Relaxed structures: RhPtNi2

Films of RhPtNi2 with (110) faces were cut to different thicknesses. Each has the bulk's composition, and bare surfaces. The in-plane lattice was held at the bulk's, and all atoms relaxed.

The (110) surface of RhPtNi2 (P4mm), 3.8 Å film, spin-polarized, relaxed in PBEsol (VASP):
8
Lattice="6.9849 0 0 0 3.7701 0 0 0 14.8858" pbc="T T F"
Pt 1.763 0 6.493
Ni 5.443 0 6.625
Ni 0.046 1.885 6.571
Rh 3.699 1.885 6.56
Ni 0.046 0 8.315
Rh 3.699 0 8.325
Ni 5.443 1.885 8.261
Pt 1.763 1.885 8.393

The (110) surface of RhPtNi2 (P4mm), 5.7 Å film, spin-polarized, relaxed in PBEsol (VASP):
12
Lattice="6.9849 0 0 0 3.7701 0 0 0 16.7717" pbc="T T F"
Pt 1.76 0 6.496
Rh 3.737 1.885 6.533
Ni 5.445 0 6.649
Ni 0.007 1.885 6.612
Ni 0.032 0 8.386
Rh 3.714 0 8.386
Pt 1.79 1.885 8.386
Ni 5.42 1.885 8.386
Ni 5.445 0 10.123
Ni 0.007 1.885 10.159
Rh 3.737 1.885 10.238
Pt 1.76 0 10.276

The (110) surface of RhPtNi2 (P4mm), 7.5 Å film, spin-polarized, relaxed in PBEsol (VASP):
16
Lattice="6.9849 0 0 0 3.7701 0 0 0 18.6576" pbc="T T F"
Pt 1.744 0 6.492
Rh 3.761 1.885 6.528
Ni 5.464 0 6.642
Ni 6.974 1.885 6.639
Rh 3.72 0 8.35
Ni 0.017 0 8.417
Pt 1.797 1.885 8.376
Ni 5.411 1.885 8.43
Ni 5.411 0 10.228
Ni 0.017 1.885 10.24
Pt 1.797 0 10.282
Rh 3.72 1.885 10.308
Ni 6.974 0 12.018
Ni 5.464 1.885 12.016
Rh 3.761 0 12.129
Pt 1.744 1.885 12.165
